Relaxed structures: MoAsF

In MoAsF, every As atom was replaced by P or Sb. Each began in the structure of MoAsF, and the atoms and the lattice relaxed within its symmetry.

MoAsF (P-6m2), spin-polarized, unstable to distortion according to a learned potential, relaxed in PBE+D3(BJ) (GPAW):
{"group": "P-6m2", "cell": {"a": 2.87, "c": 12.962}, "sites": [["As", "2h", "1/3", "2/3", 0.1577], ["F", "2i", "2/3", "1/3", 0.3805], ["Mo", "1d", "1/3", "2/3", 0.5], ["Mo", "1e", "2/3", "1/3", 0]]}

MoPF (P-6m2), spin-polarized, unstable to distortion according to a learned potential, relaxed in PBE+D3(BJ) (GPAW):
{"group": "P-6m2", "cell": {"a": 2.816, "c": 12.706}, "sites": [["F", "2i", "2/3", "1/3", 0.3777], ["Mo", "1d", "1/3", "2/3", 0.5], ["Mo", "1e", "2/3", "1/3", 0], ["P", "2h", "1/3", "2/3", 0.1505]]}

MoSbF (P-6m2), spin-polarized, unstable to distortion according to a learned potential, relaxed in PBE+D3(BJ) (GPAW):
{"group": "P-6m2", "cell": {"a": 3.109, "c": 12.988}, "sites": [["F", "2i", "2/3", "1/3", 0.3957], ["Mo", "1d", "1/3", "2/3", 0.5], ["Mo", "1e", "2/3", "1/3", 0], ["Sb", "2h", "1/3", "2/3", 0.1663]]}

MoSbF (P-6m2), held on the lattice of MoAsF, spin-polarized, relaxed in PBE+D3(BJ) (GPAW):
{"group": "P-6m2", "cell": {"a": 2.87, "c": 12.96}, "sites": [["F", "2i", "2/3", "1/3", 0.3783], ["Mo", "1d", "1/3", "2/3", 0.5], ["Mo", "1e", "2/3", "1/3", 0], ["Sb", "2h", "1/3", "2/3", 0.1757]]}
